Tetragonal Be3HgO4 from first principles

This crystal was modelled from Be3ZnO4 (I-42m) by replacing Zn by Hg.

How was it computed?
We optimised the atoms and lattice with plane-wave PBE in our DFT code, keeping the symmetry. We then ran the hybrid HSE06@PBE (GPAW) on the result. For comparison we relaxed it with the machine-learned potential MACE-MPA-0 and r2SCAN+rVV10 (our DFT code).

Computing times, on virtual CPUs of a shared Intel Xeon (Granite Rapids) server
Method | k-points | One run
PBE (our DFT code) | 9×9×9 | 40 s on 1 CPU
r2SCAN+rVV10 (our DFT code) | 9×9×9 | 30 s on 1 CPU
HSE06@PBE (GPAW) | 5×5×5 | not given
MACE-MPA-0 | n/a | under 1 s on 1 CPU
One run is the wall time to compute the 8-atom cell from scratch, at fixed geometry with those k-points, plus any analysis of its bands, orbitals and charges, which differs between methods.

Spin-orbit coupling is left out of the properties listed below, though the crystal holds Hg.

Where are the atoms?
The crystal is tetragonal (I-42m). Its primitive cell in POSCAR format:
Be3HgO4
1.0
-2.1415 2.1415 4.017
2.1415 -2.1415 4.017
2.1415 2.1415 -4.017
Be O Hg
3 4 1
Direct
0 0 0
0.75 0.25 0.5
0.25 0.75 0.5
0.0523 0.0523 0.3991
0.6532 0.6532 0.6009
0.3468 0.9477 0
0.9477 0.3468 0
0.5 0.5 0

Be has 4 O at 1.69 to 1.75 Å; Hg has 4 O at 2.17 Å.

What does the calculation predict?
Property | PBE | HSE06@PBE | MACE-MPA-0 | r2SCAN+rVV10
Band gap (eV) | 1.61 | 3.07 | n/a | 2.05
Formation energy (eV/atom) | −1.838 | n/a | −1.989 | −2.083
Volume per atom (Å³) | 9.21 | n/a | 9.24 | 8.91
Bulk modulus (GPa) | 164 | n/a | 152 | 183
Harmonic-mean electron mass (m_e) | 0.302 | n/a | n/a | 0.325
Shear modulus (GPa) | 75 | n/a | 68 | 81
Debye temperature from elasticity (K) | 537 | n/a | 513 | 554
Highest TO phonon at Γ (cm⁻¹) | 668 | n/a | 664 | 706

In PBE the gap is indirect; the valence edge is mainly O p; the conduction edge is mainly Hg s, O s and O p.

What is known of its stability?
At 0 K, PBE finds no imaginary vibration at the zone centre.